Relaxed structures: YAl5N6

Biaxial strain was applied to YAl5N6 in the (11-20) plane. Positive strain is tensile. Indices refer to the conventional cell of the ordered crystal (P3m1). The atoms and the rest of the lattice relaxed, so that the only stress is the imposed one.

YAl5N6 (P3m1), relaxed in PBE (Quantum ESPRESSO):
{"group": "P3m1", "cell": {"a": 3.222, "c": 15.734}, "sites": [["Al", "1a", 0, 0, 0.1569], ["Al", "1a", 0, 0, 0.8424], ["Al", "1c", "2/3", "1/3", 0.3136], ["Al", "1c", "2/3", "1/3", 0.6855], ["Al", "1c", "2/3", "1/3", 0.9997], ["N", "1a", 0, 0, 0.035], ["N", "1a", 0, 0, 0.3508], ["N", "1a", 0, 0, 0.7206], ["N", "1c", "2/3", "1/3", 0.1919], ["N", "1c", "2/3", "1/3", 0.565], ["N", "1c", "2/3", "1/3", 0.8778], ["Y", "1a", 0, 0, 0.5007]]}

YAl5N6 (P3m1), +1.5% biaxial strain in the (11-20) plane, relaxed in PBE (Quantum ESPRESSO):
{"group": "Cm", "cell": {"a": 5.665, "b": 3.194, "c": 15.97, "beta": 90.0}, "sites": [["Al", "2a", 0.0007, 0, 0.1581], ["Al", "2a", 0.3313, 0, 0.6865], ["Al", "2a", 0.3325, 0, 0.0007], ["Al", "2a", 0.3342, 0, 0.3151], ["Al", "2a", 0.4991, 0.5, 0.8434], ["N", "2a", 0.0013, 0, 0.9646], ["N", "2a", 0.0029, 0, 0.2793], ["N", "2a", 0.33, 0, 0.8076], ["N", "2a", 0.3316, 0, 0.1219], ["N", "2a", 0.3333, 0, 0.4349], ["N", "2a", 0.4997, 0.5, 0.6487], ["Y", "2a", 0.0034, 0, 0.4993]]}

YAl5N6 (P3m1), +3% biaxial strain in the (11-20) plane, relaxed in PBE (Quantum ESPRESSO):
{"group": "Cm", "cell": {"a": 5.748, "b": 3.171, "c": 16.206, "beta": 90.0}, "sites": [["Al", "2a", 0.0011, 0, 0.1584], ["Al", "2a", 0.33, 0, 0.6866], ["Al", "2a", 0.3319, 0, 0.001], ["Al", "2a", 0.3349, 0, 0.3156], ["Al", "2a", 0.4984, 0.5, 0.8436], ["N", "2a", 0.0023, 0, 0.9643], ["N", "2a", 0.0051, 0, 0.2791], ["N", "2a", 0.3275, 0, 0.8072], ["N", "2a", 0.3303, 0, 0.1217], ["N", "2a", 0.3332, 0, 0.4349], ["N", "2a", 0.4995, 0.5, 0.6483], ["Y", "2a", 0.006, 0, 0.4991]]}

YAl5N6 (P3m1), +4.5% biaxial strain in the (11-20) plane, relaxed in PBE (Quantum ESPRESSO):
{"group": "Cm", "cell": {"a": 5.832, "b": 3.152, "c": 16.442, "beta": 90.0}, "sites": [["Al", "2a", 0.0011, 0, 0.1587], ["Al", "2a", 0.3294, 0, 0.6867], ["Al", "2a", 0.3318, 0, 0.0013], ["Al", "2a", 0.3355, 0, 0.316], ["Al", "2a", 0.4977, 0.5, 0.8438], ["N", "2a", 0.0029, 0, 0.9642], ["N", "2a", 0.0065, 0, 0.279], ["N", "2a", 0.3257, 0, 0.807], ["N", "2a", 0.3292, 0, 0.1216], ["N", "2a", 0.3329, 0, 0.4349], ["N", "2a", 0.4993, 0.5, 0.6481], ["Y", "2a", 0.008, 0, 0.4987]]}

YAl5N6 (P3m1), +4.5% biaxial strain in the (11-20) plane, other dimensions held, relaxed in PBE (Quantum ESPRESSO):
{"group": "Cm", "cell": {"a": 5.832, "b": 3.222, "c": 16.442, "beta": 90.0}, "sites": [["Al", "2a", 0.0004, 0, 0.1586], ["Al", "2a", 0.3311, 0, 0.6866], ["Al", "2a", 0.3325, 0, 0.0011], ["Al", "2a", 0.3349, 0, 0.3159], ["Al", "2a", 0.4983, 0.5, 0.8436], ["N", "2a", 0.0018, 0, 0.9644], ["N", "2a", 0.004, 0, 0.2793], ["N", "2a", 0.3285, 0, 0.8072], ["N", "2a", 0.3307, 0, 0.1218], ["N", "2a", 0.3329, 0, 0.4352], ["N", "2a", 0.4995, 0.5, 0.6483], ["Y", "2a", 0.0053, 0, 0.498]]}
